Relaxed structures: NaLiGa2Te4

In NaLiGa2Te4, every Ga atom was replaced by Al, Sc or In. Each began in the structure of NaLiGa2Te4, and the atoms and the lattice relaxed within its symmetry.

NaLiGa2Te4 (I-4), relaxed in HSE06 (our DFT code):
{"group": "I-4", "cell": {"a": 6.726, "c": 11.457}, "sites": [["Ga", "2b", 0, 0, 0.5], ["Ga", "2c", 0, 0.5, 0.25], ["Li", "2d", 0, 0.5, 0.75], ["Na", "2a", 0, 0, 0], ["Te", "8g", 0.212, 0.2383, 0.3682]]}

NaLiGa2Te4 (I-4), relaxed in LDA (VASP):
{"group": "I-4", "cell": {"a": 6.647, "c": 11.066}, "sites": [["Ga", "2b", 0, 0, 0.5], ["Ga", "2c", 0, 0.5, 0.25], ["Li", "2d", 0, 0.5, 0.75], ["Na", "2a", 0, 0, 0], ["Te", "8g", 0.216, 0.2377, 0.3676]]}

NaLiGa2Te4 (I-4), relaxed in r2SCAN+D3(BJ) (our DFT code):
{"group": "I-4", "cell": {"a": 6.727, "c": 11.161}, "sites": [["Ga", "2b", 0, 0, 0.5], ["Ga", "2c", 0, 0.5, 0.25], ["Li", "2d", 0, 0.5, 0.75], ["Na", "2a", 0, 0, 0], ["Te", "8g", 0.2138, 0.2385, 0.3682]]}

NaLiGa2Te4 (I-4), relaxed in mBEEF (VASP):
{"group": "I-4", "cell": {"a": 6.713, "c": 11.649}, "sites": [["Ga", "2b", 0, 0, 0.5], ["Ga", "2c", 0, 0.5, 0.25], ["Li", "2d", 0, 0.5, 0.75], ["Na", "2a", 0, 0, 0], ["Te", "8g", 0.2117, 0.2388, 0.3687]]}

NaLiAl2Te4 (I-4), relaxed in PBEsol (our DFT code):
{"group": "I-4", "cell": {"a": 6.752, "c": 11.118}, "sites": [["Al", "2b", 0, 0, 0.5], ["Al", "2c", 0, 0.5, 0.25], ["Li", "2d", 0, 0.5, 0.75], ["Na", "2a", 0, 0, 0], ["Te", "8g", 0.2125, 0.2377, 0.3671]]}

NaLiAl2Te4 (I-4), relaxed in LDA (VASP):
{"group": "I-4", "cell": {"a": 6.661, "c": 11.101}, "sites": [["Al", "2b", 0, 0, 0.5], ["Al", "2c", 0, 0.5, 0.25], ["Li", "2d", 0, 0.5, 0.75], ["Na", "2a", 0, 0, 0], ["Te", "8g", 0.2162, 0.2377, 0.3673]]}

NaLiAl2Te4 (I-4), relaxed in r2SCAN+D3(BJ) (our DFT code):
{"group": "I-4", "cell": {"a": 6.727, "c": 11.173}, "sites": [["Al", "2b", 0, 0, 0.5], ["Al", "2c", 0, 0.5, 0.25], ["Li", "2d", 0, 0.5, 0.75], ["Na", "2a", 0, 0, 0], ["Te", "8g", 0.2128, 0.2386, 0.368]]}

NaLiAl2Te4 (I-4), relaxed in mBEEF (VASP):
{"group": "I-4", "cell": {"a": 6.666, "c": 11.612}, "sites": [["Al", "2b", 0, 0, 0.5], ["Al", "2c", 0, 0.5, 0.25], ["Li", "2d", 0, 0.5, 0.75], ["Na", "2a", 0, 0, 0], ["Te", "8g", 0.2117, 0.2386, 0.3684]]}

NaLiSc2Te4 (I-4), relaxed in PBEsol (our DFT code):
{"group": "I-4", "cell": {"a": 6.787, "c": 12.242}, "sites": [["Li", "2d", 0, 0.5, 0.75], ["Na", "2a", 0, 0, 0], ["Sc", "2b", 0, 0, 0.5], ["Sc", "2c", 0, 0.5, 0.25], ["Te", "8g", 0.2279, 0.2333, 0.3651]]}

NaLiSc2Te4 (I-4), relaxed in LDA (VASP):
{"group": "I-4", "cell": {"a": 6.683, "c": 12.167}, "sites": [["Li", "2d", 0, 0.5, 0.75], ["Na", "2a", 0, 0, 0], ["Sc", "2b", 0, 0, 0.5], ["Sc", "2c", 0, 0.5, 0.25], ["Te", "8g", 0.231, 0.2335, 0.3654]]}

NaLiSc2Te4 (I-4), relaxed in r2SCAN+D3(BJ) (our DFT code):
{"group": "I-4", "cell": {"a": 6.754, "c": 12.446}, "sites": [["Li", "2d", 0, 0.5, 0.75], ["Na", "2a", 0, 0, 0], ["Sc", "2b", 0, 0, 0.5], ["Sc", "2c", 0, 0.5, 0.25], ["Te", "8g", 0.2307, 0.2353, 0.3668]]}

NaLiSc2Te4 (I-4), relaxed in mBEEF (VASP):
{"group": "I-4", "cell": {"a": 6.729, "c": 12.927}, "sites": [["Li", "2d", 0, 0.5, 0.75], ["Na", "2a", 0, 0, 0], ["Sc", "2b", 0, 0, 0.5], ["Sc", "2c", 0, 0.5, 0.25], ["Te", "8g", 0.2316, 0.2352, 0.3673]]}

NaLiIn2Te4 (I-4), relaxed in PBEsol (our DFT code):
{"group": "I-4", "cell": {"a": 6.764, "c": 12.323}, "sites": [["In", "2b", 0, 0, 0.5], ["In", "2c", 0, 0.5, 0.25], ["Li", "2d", 0, 0.5, 0.75], ["Na", "2a", 0, 0, 0], ["Te", "8g", 0.2354, 0.7637, 0.6329]]}

NaLiIn2Te4 (I-4), relaxed in LDA (VASP):
{"group": "I-4", "cell": {"a": 6.66, "c": 12.251}, "sites": [["In", "2b", 0, 0, 0.5], ["In", "2c", 0, 0.5, 0.25], ["Li", "2d", 0, 0.5, 0.75], ["Na", "2a", 0, 0, 0], ["Te", "8g", 0.2354, 0.7603, 0.6328]]}

NaLiIn2Te4 (I-4), relaxed in r2SCAN+D3(BJ) (our DFT code):
{"group": "I-4", "cell": {"a": 6.753, "c": 12.361}, "sites": [["In", "2b", 0, 0, 0.5], ["In", "2c", 0, 0.5, 0.25], ["Li", "2d", 0, 0.5, 0.75], ["Na", "2a", 0, 0, 0], ["Te", "8g", 0.2364, 0.7626, 0.6321]]}

NaLiIn2Te4 (I-4), relaxed in mBEEF (VASP):
{"group": "I-4", "cell": {"a": 6.743, "c": 12.676}, "sites": [["In", "2b", 0, 0, 0.5], ["In", "2c", 0, 0.5, 0.25], ["Li", "2d", 0, 0.5, 0.75], ["Na", "2a", 0, 0, 0], ["Te", "8g", 0.2355, 0.2364, 0.3682]]}

NaLiSc2Te4 (I-4), held on the lattice of NaLiGa2Te4, relaxed in HSE06 (our DFT code):
{"group": "I-4", "cell": {"a": 6.727, "c": 11.454}, "sites": [["Li", "2d", 0, 0.5, 0.75], ["Na", "2a", 0, 0, 0], ["Sc", "2b", 0, 0, 0.5], ["Sc", "2c", 0, 0.5, 0.25], ["Te", "8g", 0.2335, 0.7603, 0.6356]]}

NaLiSc2Te4 (I-4), held on the lattice of NaLiGa2Te4, relaxed in PBEsol (our DFT code):
{"group": "I-4", "cell": {"a": 6.742, "c": 11.14}, "sites": [["Li", "2d", 0, 0.5, 0.75], ["Na", "2a", 0, 0, 0], ["Sc", "2b", 0, 0, 0.5], ["Sc", "2c", 0, 0.5, 0.25], ["Te", "8g", 0.2325, 0.7606, 0.6371]]}

NaLiSc2Te4 (I-4), held on the lattice of NaLiGa2Te4, relaxed in r2SCAN (our DFT code):
{"group": "I-4", "cell": {"a": 6.762, "c": 11.324}, "sites": [["Li", "2d", 0, 0.5, 0.75], ["Na", "2a", 0, 0, 0], ["Sc", "2b", 0, 0, 0.5], ["Sc", "2c", 0, 0.5, 0.25], ["Te", "8g", 0.2344, 0.7603, 0.6351]]}

NaLiSc2Te4 (I-4), held on the lattice of NaLiGa2Te4, relaxed in LDA (VASP):
{"group": "I-4", "cell": {"a": 6.647, "c": 11.064}, "sites": [["Li", "2d", 0, 0.5, 0.75], ["Na", "2a", 0, 0, 0], ["Sc", "2b", 0, 0, 0.5], ["Sc", "2c", 0, 0.5, 0.25], ["Te", "8g", 0.2329, 0.7579, 0.6366]]}

NaLiSc2Te4 (I-4), held on the lattice of NaLiGa2Te4, relaxed in r2SCAN+D3(BJ) (our DFT code):
{"group": "I-4", "cell": {"a": 6.728, "c": 11.161}, "sites": [["Li", "2d", 0, 0.5, 0.75], ["Na", "2a", 0, 0, 0], ["Sc", "2b", 0, 0, 0.5], ["Sc", "2c", 0, 0.5, 0.25], ["Te", "8g", 0.2343, 0.7578, 0.6354]]}

NaLiSc2Te4 (I-4), held on the lattice of NaLiGa2Te4, relaxed in mBEEF (VASP):
{"group": "I-4", "cell": {"a": 6.715, "c": 11.643}, "sites": [["Li", "2d", 0, 0.5, 0.75], ["Na", "2a", 0, 0, 0], ["Sc", "2b", 0, 0, 0.5], ["Sc", "2c", 0, 0.5, 0.25], ["Te", "8g", 0.234, 0.758, 0.6348]]}
